Relaxed structures: InGa2AsSb2

The amount of Si in InGa2AsSb2 was varied, by putting it in place of one As atom in cells of 54 and 30 atoms. In each cell the atoms and the lattice relaxed.

InGa2AsSb2 (Imm2), relaxed in r2SCAN+D4:
{"group": "Imm2", "cell": {"a": 4.317, "b": 12.878, "c": 6.106}, "sites": [["As", "2b", 0, 0.5, 0.7721], ["Ga", "4d", 0, 0.3401, 0.9899], ["In", "2a", 0, 0, 0.0215], ["Sb", "4d", 0, 0.1727, 0.7383]]}

Si substituting for As in InGa2AsSb2 (Imm2), 11.1% Si, relaxed in r2SCAN:
{"group": "Imm2", "cell": {"a": 12.924, "b": 12.968, "c": 18.416}, "sites": [["As", "2a", 0, 0, 0.2423], ["As", "2a", 0, 0, 0.5763], ["As", "4d", 0, 0.3327, 0.9099], ["As", "4d", 0, 0.3332, 0.576], ["As", "4d", 0, 0.3334, 0.2424], ["Ga", "4c", 0.1559, 0, 0.8389], ["Ga", "4c", 0.1599, 0, 0.5036], ["Ga", "4c", 0.1602, 0, 0.1696], ["Ga", "8e", 0.1593, 0.3329, 0.8368], ["Ga", "8e", 0.1602, 0.3328, 0.1701], ["Ga", "8e", 0.1605, 0.334, 0.5038], ["In", "2b", 0, 0.5, 0.3266], ["In", "2b", 0, 0.5, 0.6596], ["In", "2b", 0, 0.5, 0.9925], ["In", "4d", 0, 0.1608, 0.99], ["In", "4d", 0, 0.1666, 0.3263], ["In", "4d", 0, 0.1668, 0.6604], ["Sb", "4c", 0.1724, 0.5, 0.0872], ["Sb", "4c", 0.1728, 0.5, 0.7539], ["Sb", "4c", 0.1732, 0.5, 0.4199], ["Sb", "8e", 0.1711, 0.167, 0.0866], ["Sb", "8e", 0.1729, 0.167, 0.4206], ["Sb", "8e", 0.1734, 0.1656, 0.7542], ["Si", "2a", 0, 0, 0.9079]]}

Si substituting for As in InGa2AsSb2 (Imm2), 11.1% Si, relaxed in PBEsol:
{"group": "Imm2", "cell": {"a": 12.873, "b": 12.92, "c": 18.33}, "sites": [["As", "2a", 0, 0, 0.2426], ["As", "2a", 0, 0, 0.5766], ["As", "4d", 0, 0.3326, 0.9103], ["As", "4d", 0, 0.3332, 0.5763], ["As", "4d", 0, 0.3334, 0.2427], ["Ga", "4c", 0.1559, 0, 0.8388], ["Ga", "4c", 0.1599, 0, 0.5034], ["Ga", "4c", 0.1601, 0, 0.1695], ["Ga", "8e", 0.1592, 0.3328, 0.8367], ["Ga", "8e", 0.1602, 0.3328, 0.17], ["Ga", "8e", 0.1605, 0.334, 0.5037], ["In", "2b", 0, 0.5, 0.3267], ["In", "2b", 0, 0.5, 0.6599], ["In", "2b", 0, 0.5, 0.9926], ["In", "4d", 0, 0.1609, 0.9901], ["In", "4d", 0, 0.1666, 0.3265], ["In", "4d", 0, 0.1668, 0.6606], ["Sb", "4c", 0.1725, 0.5, 0.0871], ["Sb", "4c", 0.1729, 0.5, 0.7539], ["Sb", "4c", 0.1732, 0.5, 0.4197], ["Sb", "8e", 0.171, 0.1669, 0.0865], ["Sb", "8e", 0.173, 0.167, 0.4205], ["Sb", "8e", 0.1735, 0.1655, 0.7541], ["Si", "2a", 0, 0, 0.9082]]}

Si substituting for As in InGa2AsSb2 (Imm2), 11.1% Si, relaxed in r2SCAN+D4:
{"group": "Imm2", "cell": {"a": 12.872, "b": 12.91, "c": 18.346}, "sites": [["As", "2a", 0, 0, 0.2423], ["As", "2a", 0, 0, 0.5763], ["As", "4d", 0, 0.3327, 0.91], ["As", "4d", 0, 0.3332, 0.576], ["As", "4d", 0, 0.3334, 0.2425], ["Ga", "4c", 0.1559, 0, 0.8389], ["Ga", "4c", 0.1599, 0, 0.5035], ["Ga", "4c", 0.1602, 0, 0.1696], ["Ga", "8e", 0.1593, 0.3329, 0.8368], ["Ga", "8e", 0.1602, 0.3328, 0.1701], ["Ga", "8e", 0.1605, 0.334, 0.5038], ["In", "2b", 0, 0.5, 0.3267], ["In", "2b", 0, 0.5, 0.6597], ["In", "2b", 0, 0.5, 0.9926], ["In", "4d", 0, 0.1607, 0.99], ["In", "4d", 0, 0.1666, 0.3263], ["In", "4d", 0, 0.1668, 0.6604], ["Sb", "4c", 0.1725, 0.5, 0.0872], ["Sb", "4c", 0.1729, 0.5, 0.7539], ["Sb", "4c", 0.1732, 0.5, 0.4198], ["Sb", "8e", 0.1711, 0.167, 0.0866], ["Sb", "8e", 0.1729, 0.167, 0.4206], ["Sb", "8e", 0.1735, 0.1656, 0.7541], ["Si", "2a", 0, 0, 0.9078]]}

Si substituting for As in InGa2AsSb2 (Imm2), 11.1% Si, relaxed in HSE06:
{"group": "Imm2", "cell": {"a": 12.936, "b": 12.983, "c": 18.432}, "sites": [["As", "2a", 0, 0, 0.2427], ["As", "2a", 0, 0, 0.5766], ["As", "4d", 0, 0.3327, 0.9103], ["As", "4d", 0, 0.3331, 0.5764], ["As", "4d", 0, 0.3334, 0.2428], ["Ga", "4c", 0.156, 0, 0.839], ["Ga", "4c", 0.16, 0, 0.5034], ["Ga", "4c", 0.1604, 0, 0.1696], ["Ga", "8e", 0.1595, 0.3328, 0.8368], ["Ga", "8e", 0.1604, 0.3329, 0.1701], ["Ga", "8e", 0.1606, 0.334, 0.5037], ["In", "2b", 0, 0.5, 0.3266], ["In", "2b", 0, 0.5, 0.6597], ["In", "2b", 0, 0.5, 0.9926], ["In", "4d", 0, 0.1611, 0.9904], ["In", "4d", 0, 0.1666, 0.3263], ["In", "4d", 0, 0.1668, 0.6605], ["Sb", "4c", 0.1721, 0.5, 0.0869], ["Sb", "4c", 0.1724, 0.5, 0.7537], ["Sb", "4c", 0.1726, 0.5, 0.4196], ["Sb", "8e", 0.1709, 0.1671, 0.0865], ["Sb", "8e", 0.1725, 0.167, 0.4204], ["Sb", "8e", 0.1731, 0.1655, 0.7539], ["Si", "2a", 0, 0, 0.9086]]}

Si substituting for As in InGa2AsSb2 (Imm2), 20% Si, relaxed in r2SCAN:
30
Lattice="-6.4797 6.4568 -3.0769 -6.4797 -6.4568 -3.0769 -8.6301 0 6.1337" pbc="T T T"
Ga -10.79 -2.075 -3.005
Ga -6.484 -2.064 -3.003
Ga -10.79 2.075 -3.005
Ga -6.484 2.064 -3.003
As -15.106 0 -1.687
As -10.798 0 -1.678
As -6.475 0 -1.661
Sb -10.802 -4.249 -1.477
Sb -6.46 -4.243 -1.479
Sb -10.802 4.249 -1.477
Sb -6.46 4.243 -1.479
In -4.249 0 -0.188
In -17.269 0 -0.146
In -12.954 0 -0.125
In -8.64 0 -0.13
Ga -8.629 -4.393 0.045
Ga -8.629 4.393 0.045
Ga -12.97 -4.4 0.051
Ga -12.97 4.4 0.051
Sb -17.267 -2.235 1.579
Sb -12.945 -2.243 1.598
Sb -8.651 -2.239 1.595
Sb -17.267 2.235 1.579
Sb -12.945 2.243 1.598
Sb -8.651 2.239 1.595
Ga -10.8 -2.016 3.16
Ga -10.8 2.016 3.16
Si -10.784 0 4.441
As -6.473 0 4.477
In -8.7 0 5.954

Si substituting for As in InGa2AsSb2 (Imm2), 20% Si, relaxed in PBEsol:
30
Lattice="-6.4538 6.433 -3.0648 -6.4538 -6.433 -3.0648 -8.5947 0 6.1076" pbc="T T T"
Ga -10.745 -2.067 -2.994
Ga -6.459 -2.055 -2.994
Ga -10.745 2.067 -2.994
Ga -6.459 2.055 -2.994
As -15.043 0 -1.677
As -10.755 0 -1.667
As -6.448 0 -1.648
Sb -10.76 -4.235 -1.474
Sb -6.431 -4.227 -1.477
Sb -10.76 4.235 -1.474
Sb -6.431 4.227 -1.477
In -4.232 0 -0.184
In -17.197 0 -0.145
In -12.902 0 -0.121
In -8.606 0 -0.126
Ga -12.919 -4.385 0.047
Ga -8.593 -4.378 0.04
Ga -12.919 4.385 0.047
Ga -8.593 4.378 0.04
Sb -17.197 -2.228 1.568
Sb -12.892 -2.237 1.589
Sb -8.619 -2.233 1.586
Sb -17.197 2.228 1.568
Sb -12.892 2.237 1.589
Sb -8.619 2.233 1.586
Ga -10.756 -2.008 3.145
Ga -10.756 2.008 3.145
Si -10.739 0 4.427
As -6.448 0 4.464
In -8.663 0 5.932

Si substituting for As in InGa2AsSb2 (Imm2), 20% Si, relaxed in r2SCAN+D4:
30
Lattice="-6.4525 6.4306 -3.0647 -6.4525 -6.4306 -3.0647 -8.5935 0 6.1087" pbc="T T T"
Ga -10.744 -2.067 -2.993
Ga -6.457 -2.055 -2.992
Ga -10.744 2.067 -2.993
Ga -6.457 2.055 -2.992
As -15.041 0 -1.68
As -10.753 0 -1.671
As -6.448 0 -1.654
Sb -10.757 -4.232 -1.471
Sb -6.432 -4.225 -1.474
Sb -10.757 4.232 -1.471
Sb -6.432 4.225 -1.474
In -4.231 0 -0.187
In -17.195 0 -0.145
In -12.9 0 -0.124
In -8.604 0 -0.128
Ga -8.592 -4.376 0.043
Ga -8.592 4.376 0.043
Ga -12.916 -4.383 0.05
Ga -12.916 4.383 0.05
Sb -17.194 -2.227 1.572
Sb -12.89 -2.235 1.591
Sb -8.615 -2.232 1.588
Sb -17.194 2.227 1.572
Sb -12.89 2.235 1.591
Sb -8.615 2.232 1.588
Ga -10.754 -2.009 3.146
Ga -10.754 2.009 3.146
Si -10.738 0 4.422
As -6.446 0 4.46
In -8.663 0 5.931
